Relaxed structures: Al2AsSb

The amount of Si in Al2AsSb was varied, by putting it in place of one Sb atom in cells of 64, 32 and 16 atoms. In each cell the atoms and the lattice relaxed.

Si substituting for Sb in Al2AsSb (R3m), 6.25% Si, relaxed in PBEsol (VASP):
{"group": "R3m", "cell": {"a": 16.668, "c": 20.596}, "sites": [["Al", "3a", 0, 0, 0.3812], ["Al", "3a", 0, 0, 0.8786], ["Al", "9b", 0.0011, 0.5005, 0.8689], ["Al", "9b", 0.0765, 0.1529, 0.0451], ["Al", "9b", 0.0834, 0.1669, 0.5364], ["Al", "9b", 0.166, 0.083, 0.2025], ["Al", "9b", 0.1665, 0.0833, 0.7155], ["Al", "9b", 0.1671, 0.3342, 0.7142], ["Al", "18c", 0.0831, 0.4157, 0.0478], ["Al", "18c", 0.0841, 0.4171, 0.5367], ["As", "3a", 0, 0, 0.5005], ["As", "9b", 0.0829, 0.1658, 0.1653], ["As", "9b", 0.165, 0.0825, 0.8348], ["As", "9b", 0.1667, 0.3334, 0.8338], ["As", "18c", 0.0831, 0.4164, 0.1672], ["Sb", "9b", 0.0834, 0.1667, 0.6655], ["Sb", "9b", 0.1668, 0.3336, 0.3318], ["Sb", "9b", 0.1669, 0.0834, 0.3319], ["Sb", "18c", 0.0013, 0.2481, 0.9992], ["Si", "3a", 0, 0, 0.9976]]}

Si substituting for Sb in Al2AsSb (R3m), 12.5% Si, relaxed in PBEsol (VASP):
{"group": "R3m", "cell": {"a": 8.294, "c": 41.229}, "sites": [["Al", "3a", 0, 0, 0.1914], ["Al", "3a", 0, 0, 0.4333], ["Al", "3a", 0, 0, 0.6898], ["Al", "3a", 0, 0, 0.9394], ["Al", "9b", 0.0003, 0.5001, 0.1916], ["Al", "9b", 0.0248, 0.5124, 0.6891], ["Al", "9b", 0.1672, 0.3344, 0.7676], ["Al", "9b", 0.1677, 0.3353, 0.2687], ["As", "3a", 0, 0, 0.2507], ["As", "3a", 0, 0, 0.7498], ["As", "9b", 0.0013, 0.5006, 0.7491], ["As", "9b", 0.1681, 0.3363, 0.5843], ["Sb", "3a", 0, 0, 0.4986], ["Sb", "9b", 0.0004, 0.5002, 0.499], ["Sb", "9b", 0.0056, 0.5028, 0.9998], ["Si", "3a", 0, 0, 0.9988]]}

Si substituting for Sb in Al2AsSb (R3m), 25% Si, relaxed in PBEsol (VASP):
{"group": "R3m", "cell": {"a": 8.205, "c": 20.682}, "sites": [["Al", "3a", 0, 0, 0.3819], ["Al", "3a", 0, 0, 0.8756], ["Al", "9b", 0.0029, 0.5014, 0.8699], ["Al", "9b", 0.1797, 0.3593, 0.7141], ["As", "3a", 0, 0, 0.5005], ["As", "9b", 0.0017, 0.5008, 0.4995], ["Sb", "9b", 0.1697, 0.3394, 0.332], ["Si", "3a", 0, 0, 0.9953]]}
